Relaxed structures: AuBiO2

In AuBiO2, every Bi atom was replaced by Y, In or Sb. Each began in the structure of AuBiO2, and the atoms and the lattice relaxed within its symmetry.

AuInO2 (P3m1), unstable to distortion according to a learned potential, relaxed in PBEsol (VASP):
{"group": "P3m1", "cell": {"a": 3.642, "c": 5.743}, "sites": [["Au", "1b", "1/3", "2/3", 0.9586], ["In", "1c", "2/3", "1/3", 0.5004], ["O", "1b", "1/3", "2/3", 0.4223], ["O", "1c", "2/3", "1/3", 0.8737]]}

AuYO2 (P3m1), held on the lattice of AuBiO2, relaxed in PBEsol (VASP):
{"group": "P3m1", "cell": {"a": 3.989, "c": 5.027}, "sites": [["Au", "1b", "1/3", "2/3", 0.9322], ["O", "1b", "1/3", "2/3", 0.4229], ["O", "1c", "2/3", "1/3", 0.9179], ["Y", "1c", "2/3", "1/3", 0.4821]]}
